Computed properties of TaAuAl (I4mm)

TaAuAl was modelled from NbAuAl (I4mm) by replacing Nb by Ta.

The geometry is from r2SCAN (our DFT code, 500 eV cutoff) under symmetry constraints. Values from PBEsol (our DFT code) follow a separate relaxation.

Computing times, on virtual CPUs of a shared AMD EPYC server
Method | k-points | One run
r2SCAN (our DFT code) | 12×12×12 | 41 s on 1 CPU
PBEsol (our DFT code) | 12×12×12 | 19 s on 1 CPU
r2SCAN-L (VASP) | 12×12×12 | not given
rSCAN (GPAW) | 12×12×12 | not given
HSE06 (our DFT code) | 10×10×10 | 42 s on 4 CPUs
HSE12s (our DFT code) | 10×10×10 | 43 s on 4 CPUs
One run is the wall time to compute the 3-atom cell from scratch, at fixed geometry with those k-points, plus any analysis of its bands, orbitals and charges, which differs between methods.

The plasma energy is the unscreened one, from the bands' slopes on the Fermi surface, which was sampled on a fine grid of its own, and not on the k-mesh. It is not the plasmon's energy, which is shifted by transitions between bands. Among metals that have been measured, Drude fits to optical data mostly come within 10% of such values for simple and noble metals. They are up to about 40% lower for transition metals and their compounds, and lower still for strongly correlated ones. The mean over directions is a root mean square. Spin-orbit coupling can matter with Au and Ta: in tests on metals with 5d elements, it lowered the plasma energy by 5% typically and 17% at most. The product ρλ of resistivity and mean free path follows from the Fermi surface alone, which was sampled on a fine grid of its own, and not on the k-mesh. It assumes one mean free path λ for all electrons, and gives neither ρ nor λ by itself. The smaller it is, the less resistivity a thin film's or wire's surfaces add. As a guide to real films it is rough: among metals that have been measured, fits to resistivity against thickness match it for some, and are larger for most, at times tenfold. The mean over directions is a harmonic one, and can be far from the value in any one direction: here the values in the basal plane and along c differ by a factor of up to 2.1. Spin-orbit coupling can matter with Au and Ta: in tests on W and Pt, it raised ρλ by 10 to 25%.

The crystal is tetragonal, I4mm (No. 107), with a = 2.975 Å, c = 11.155 Å. Its sites are Al 2a (0, 0, 0.3339); Ta 2a (0, 0, 0.0010); Au 2a (0, 0, 0.6832).

Method | Formation energy (eV/atom) | Volume per atom (Å³) | Drude plasma energy (mean over directions), in eV | Resistivity times mean free path, ρλ (mean over directions), in 10⁻¹⁶ Ω m²
r2SCAN | −0.257 | 16.45 | 4.34 | 13.0
PBEsol | −0.260 | 16.26 | 4.23 | 12.5

It has no band gap in r2SCAN, and the states at the Fermi level are mainly Ta d. It has none in HSE06 or HSE12s either.

At 0 K, PBEsol in the program VASP finds no imaginary vibration at the zone centre.